Crystal record: NaTiMn2F10 (Fdd2)

The starting structure is that of NaTi3F10 (Fdd2), with the Ti on one of its sites replaced by Mn.

VASP relaxed the atoms and the lattice in PBE+U, with PBE PAW potentials (F, Na_pv, Ti_pv, Mn_pv), a 520 eV cutoff, Gaussian smearing of 0.05 eV, U = 3.9 eV on Mn d and 4×4×4 k-points along the computed cell's own vectors. r2SCAN was run once at that geometry, with no U, from the same starting spins. The spins are collinear and spin–orbit coupling is left out, so no moment has an orbital part. An atom's moment is the part within a sphere round it, so the atoms' moments needn't add up to the cell's. In a test, such moments on V to Ni lay typically 0.2 to 0.4 μB from measured ordered moments. In a test, a search of spin orders like the one below ended with antiparallel spins for three in four known antiferromagnets, and with parallel ones for seven in eight ferromagnets.

Computing times, on virtual CPUs of a shared Intel Xeon server
Method | k-points | Work | Runs | Total CPU time
PBE+U (VASP) | 4×4×4 | 1 cell of 28 atoms, relaxed | 5 | 12 h
r2SCAN (VASP) | 4×4×4 | 1 cell of 28 atoms, fixed geometry | 1 | 6.3 h
A total includes any relaxation, mostly from another method's geometry, and further runs for band edges, spin states, other properties or references, whose cells and meshes can differ.

In a metal, r2SCAN tends to overstate moments. The PBE+U formation energy is against the pure elements, each relaxed by the same method but with no U on Mn. It includes the fitted corrections of Wang et al. (2021) that the Materials Project uses: −0.462 eV for each F and −1.668 eV for each Mn. In a test on known compounds, such values lay typically 0.05 eV per atom from measured enthalpies, and over 0.18 in one case of ten. It doesn't show whether the crystal is stable against other compounds.

The crystal is orthorhombic, Fdd2 (No. 43), with a = 13.855 Å, b = 15.907 Å, c = 7.618 Å. These and the sites are of the conventional cell, and the computed one has 28 atoms.

Element | Site | Position | Spin moment in PBE+U (μB) | Spin moment in r2SCAN (μB)
F | 16b | 0.2478, 0.1188, 0.2321 | 0.00 | 0.04
F | 16b | 0.0399, 0.2467, 0.2411 | −0.01 | 0.02
F | 16b | 0.1561, 0.2461, 0.5627 | 0.02 | 0.02
F | 16b | 0.2498, 0.1298, 0.7442 | 0.00 | 0.00
F | 16b | 0.0966, 0.0041, 0.6668 | 0.02 | 0.02
Na | 8a | 0, 0, 0.0288 | 0.00 | 0.00
Ti | 8a | 0, 0, 0.4955 | 0.06 | 0.08
Mn | 16b | 0.2496, 0.0009, 0.2414 | 4.31 | 4.20

Property | Method and value
Net spin moment of the 28-atom cell | PBE+U gives 18.00 μB, r2SCAN gives 18.00 μB
Formation energy | PBE+U gives −3.197 eV/atom
Volume | PBE+U gives 14.99 Å³ per atom

In PBE+U the state given has parallel spins, and no gap or one of under 0.1 eV. Its spins started with sizes of 0.6 μB on Ti and 5 μB on Mn. The crystal was first relaxed from a start with parallel spins, and two other patterns of signs were then tried at that geometry. The first state is the one given. The nearest other had antiparallel spins that cancel, and lay within 1 meV per atom of Mn of it, above or below. So small a difference leaves the true order open. The relaxation kept the symmetry of the atoms and their starting spins. Any distortions of under 0.02 Å were then averaged out.